Relaxed structures: MnFe2Co

In MnFe2Co, a fraction x of the Co atoms was replaced by Ni. Every composition used one cell of 16 atoms with 4 of these sites, and the atoms and the lattice relaxed.

MnFe2Co (P4mm), spin-polarized, relaxed in r2SCAN (VASP):
{"group": "P4mm", "cell": {"a": 2.827, "c": 6.054}, "sites": [["Co", "1a", 0, 0, 0.2371], ["Fe", "1a", 0, 0, 0.7602], ["Fe", "1b", 0.5, 0.5, 0.0151], ["Mn", "1b", 0.5, 0.5, 0.4877]]}

Mn4Fe8Co3Ni (I4mm), spin-polarized, relaxed in PBEsol (VASP):
{"group": "I4mm", "cell": {"a": 5.581, "c": 11.219}, "sites": [["Co", "2a", 0, 0, 0.8758], ["Co", "4b", 0, 0.5, 0.3764], ["Fe", "2a", 0, 0, 0.1267], ["Fe", "2a", 0, 0, 0.6234], ["Fe", "4b", 0, 0.5, 0.1255], ["Fe", "8c", 0.2483, 0.2483, 0.0014], ["Mn", "8c", 0.2482, 0.2482, 0.7476], ["Ni", "2a", 0, 0, 0.3746]]}

Mn2Fe4CoNi (P4mm), spin-polarized, relaxed in r2SCAN (VASP):
{"group": "P4mm", "cell": {"a": 4.01, "c": 6.001}, "sites": [["Co", "1b", 0.5, 0.5, 0.7631], ["Fe", "1a", 0, 0, 0.2375], ["Fe", "1b", 0.5, 0.5, 0.2428], ["Fe", "2c", 0, 0.5, 0.9921], ["Mn", "2c", 0, 0.5, 0.507], ["Ni", "1a", 0, 0, 0.7583]]}

Mn2Fe4CoNi (P4mm), spin-polarized, relaxed in PBEsol (VASP):
{"group": "P4mm", "cell": {"a": 3.951, "c": 5.62}, "sites": [["Co", "1b", 0.5, 0.5, 0.754], ["Fe", "1a", 0, 0, 0.2493], ["Fe", "1b", 0.5, 0.5, 0.2511], ["Fe", "2c", 0, 0.5, 0.0042], ["Mn", "2c", 0, 0.5, 0.4943], ["Ni", "1a", 0, 0, 0.7485]]}

Mn4Fe8CoNi3 (I4mm), spin-polarized, relaxed in PBEsol (VASP):
{"group": "I4mm", "cell": {"a": 5.615, "c": 11.186}, "sites": [["Co", "2a", 0, 0, 0.8769], ["Fe", "2a", 0, 0, 0.1264], ["Fe", "2a", 0, 0, 0.6233], ["Fe", "4b", 0, 0.5, 0.1244], ["Fe", "8c", 0.2483, 0.2483, 0.0025], ["Mn", "8c", 0.2487, 0.2487, 0.7472], ["Ni", "2a", 0, 0, 0.3759], ["Ni", "4b", 0, 0.5, 0.3748]]}

MnFe2Ni (P4mm), spin-polarized, relaxed in r2SCAN (VASP):
{"group": "P4mm", "cell": {"a": 2.857, "c": 5.905}, "sites": [["Fe", "1a", 0, 0, 0.7626], ["Fe", "1b", 0.5, 0.5, 0.9973], ["Mn", "1b", 0.5, 0.5, 0.4984], ["Ni", "1a", 0, 0, 0.2417]]}

MnFe2Ni (P4mm), spin-polarized, relaxed in PBEsol (VASP):
{"group": "P4mm", "cell": {"a": 2.821, "c": 5.56}, "sites": [["Fe", "1a", 0, 0, 0.7515], ["Fe", "1b", 0.5, 0.5, 0.9943], ["Mn", "1b", 0.5, 0.5, 0.5053], ["Ni", "1a", 0, 0, 0.249]]}
